Relaxed structures: Zr2Co12P7

In Zr2Co12P7, one P atom in 14 (site 1 of 3) was replaced by B, Se or Te. All runs used one cell of 42 atoms, in which the atoms and the lattice relaxed.

Zr2Co12P7 (P-6), spin-polarized, relaxed in PBEsol:
{"group": "P-6", "cell": {"a": 8.806, "c": 3.503}, "sites": [["Co", "3j", 0.105, 0.3959, 0], ["Co", "3j", 0.3904, 0.2144, 0], ["Co", "3k", 0.051, 0.7717, 0.5], ["Co", "3k", 0.5345, 0.1, 0.5], ["P", "1e", "2/3", "1/3", 0], ["P", "3j", 0.0751, 0.6245, 0], ["P", "3k", 0.2611, 0.0432, 0.5], ["Zr", "1a", 0, 0, 0], ["Zr", "1d", "1/3", "2/3", 0.5]]}

Zr2Co12P7 (P-6), spin-polarized, relaxed in HSE06 (doubtful):
{"group": "P-6", "cell": {"a": 8.806, "c": 3.548}, "sites": [["Co", "3j", 0.1015, 0.7054, 0], ["Co", "3j", 0.3916, 0.177, 0], ["Co", "3k", 0.0508, 0.2817, 0.5], ["Co", "3k", 0.5393, 0.4326, 0.5], ["P", "1e", "2/3", "1/3", 0], ["P", "3j", 0.0799, 0.4487, 0], ["P", "3k", 0.2578, 0.2161, 0.5], ["Zr", "1a", 0, 0, 0], ["Zr", "1d", "1/3", "2/3", 0.5]]}

B substituting for P (site 1 of 3) in Zr2Co12P7 (P-6), 1 in 14, spin-polarized, relaxed in PBEsol:
{"group": "P-6", "cell": {"a": 8.745, "c": 7.03}, "sites": [["B", "1e", "2/3", "1/3", 0], ["Co", "3j", 0.1016, 0.7077, 0], ["Co", "3j", 0.4025, 0.1825, 0], ["Co", "3k", 0.1027, 0.7078, 0.5], ["Co", "3k", 0.3892, 0.175, 0.5], ["Co", "6l", 0.0514, 0.2816, 0.249], ["Co", "6l", 0.5413, 0.4278, 0.2481], ["P", "1f", "2/3", "1/3", 0.5], ["P", "3j", 0.0739, 0.4494, 0], ["P", "3k", 0.0762, 0.4508, 0.5], ["P", "6l", 0.2627, 0.2174, 0.2484], ["Zr", "1a", 0, 0, 0], ["Zr", "1b", 0, 0, 0.5], ["Zr", "2h", "1/3", "2/3", 0.2492]]}

B substituting for P (site 1 of 3) in Zr2Co12P7 (P-6), 1 in 14, spin-polarized, relaxed in r2SCAN (doubtful):
{"group": "P-6", "cell": {"a": 8.779, "c": 7.138}, "sites": [["B", "1e", "2/3", "1/3", 0], ["Co", "3j", 0.0956, 0.3939, 0], ["Co", "3j", 0.4026, 0.2188, 0], ["Co", "3k", 0.0974, 0.3961, 0.5], ["Co", "3k", 0.3901, 0.213, 0.5], ["Co", "6l", 0.0522, 0.7682, 0.2492], ["Co", "6l", 0.5477, 0.1217, 0.2471], ["P", "1f", "2/3", "1/3", 0.5], ["P", "3j", 0.0778, 0.631, 0], ["P", "3k", 0.0796, 0.6322, 0.5], ["P", "6l", 0.2607, 0.0445, 0.249], ["Zr", "1a", 0, 0, 0], ["Zr", "1b", 0, 0, 0.5], ["Zr", "2h", "1/3", "2/3", 0.2494]]}

Se substituting for P (site 1 of 3) in Zr2Co12P7 (P-6), 1 in 14, spin-polarized, relaxed in PBEsol:
{"group": "P-6", "cell": {"a": 8.866, "c": 6.989}, "sites": [["Co", "3j", 0.1072, 0.7102, 0], ["Co", "3j", 0.3824, 0.1717, 0], ["Co", "3k", 0.1069, 0.7107, 0.5], ["Co", "3k", 0.3924, 0.1776, 0.5], ["Co", "6l", 0.0509, 0.2763, 0.2509], ["Co", "6l", 0.5261, 0.4442, 0.2541], ["P", "1f", "2/3", "1/3", 0.5], ["P", "3j", 0.076, 0.4512, 0], ["P", "3k", 0.0755, 0.4503, 0.5], ["P", "6l", 0.26, 0.2175, 0.251], ["Se", "1e", "2/3", "1/3", 0], ["Zr", "1a", 0, 0, 0], ["Zr", "1b", 0, 0, 0.5], ["Zr", "2h", "1/3", "2/3", 0.2503]]}

Se substituting for P (site 1 of 3) in Zr2Co12P7 (P-6), 1 in 14, spin-polarized, relaxed in r2SCAN (doubtful):
{"group": "P-6", "cell": {"a": 8.886, "c": 7.101}, "sites": [["Co", "3j", 0.1047, 0.7071, 0], ["Co", "3j", 0.3816, 0.1745, 0], ["Co", "3k", 0.1046, 0.7085, 0.5], ["Co", "3k", 0.393, 0.1802, 0.5], ["Co", "6l", 0.0507, 0.2793, 0.251], ["Co", "6l", 0.5287, 0.4418, 0.2545], ["P", "1f", "2/3", "1/3", 0.5], ["P", "3j", 0.0781, 0.449, 0], ["P", "3k", 0.0778, 0.4491, 0.5], ["P", "6l", 0.2575, 0.217, 0.2512], ["Se", "1e", "2/3", "1/3", 0], ["Zr", "1a", 0, 0, 0], ["Zr", "1b", 0, 0, 0.5], ["Zr", "2h", "1/3", "2/3", 0.2501]]}

Te substituting for P (site 1 of 3) in Zr2Co12P7 (P-6), 1 in 14, spin-polarized, relaxed in PBEsol:
{"group": "P-6", "cell": {"a": 8.911, "c": 6.998}, "sites": [["Co", "3j", 0.1079, 0.7099, 0], ["Co", "3j", 0.3665, 0.1619, 0], ["Co", "3k", 0.1071, 0.7098, 0.5], ["Co", "3k", 0.3933, 0.1781, 0.5], ["Co", "6l", 0.0527, 0.2761, 0.2532], ["Co", "6l", 0.5234, 0.4475, 0.2542], ["P", "1f", "2/3", "1/3", 0.5], ["P", "3j", 0.0777, 0.4514, 0], ["P", "3k", 0.0762, 0.4498, 0.5], ["P", "6l", 0.2596, 0.2173, 0.2529], ["Te", "1e", "2/3", "1/3", 0], ["Zr", "1a", 0, 0, 0], ["Zr", "1b", 0, 0, 0.5], ["Zr", "2h", "1/3", "2/3", 0.2506]]}

Te substituting for P (site 1 of 3) in Zr2Co12P7 (P-6), 1 in 14, spin-polarized, relaxed in r2SCAN (doubtful):
{"group": "P-6", "cell": {"a": 8.933, "c": 7.105}, "sites": [["Co", "3j", 0.1057, 0.3989, 0], ["Co", "3j", 0.3676, 0.2012, 0], ["Co", "3k", 0.105, 0.3966, 0.5], ["Co", "3k", 0.3936, 0.213, 0.5], ["Co", "6l", 0.0519, 0.7727, 0.2526], ["Co", "6l", 0.5258, 0.0816, 0.2553], ["P", "1f", "2/3", "1/3", 0.5], ["P", "3j", 0.0797, 0.6306, 0], ["P", "3k", 0.0783, 0.6294, 0.5], ["P", "6l", 0.2565, 0.0398, 0.2529], ["Te", "1e", "2/3", "1/3", 0], ["Zr", "1a", 0, 0, 0], ["Zr", "1b", 0, 0, 0.5], ["Zr", "2h", "1/3", "2/3", 0.2504]]}
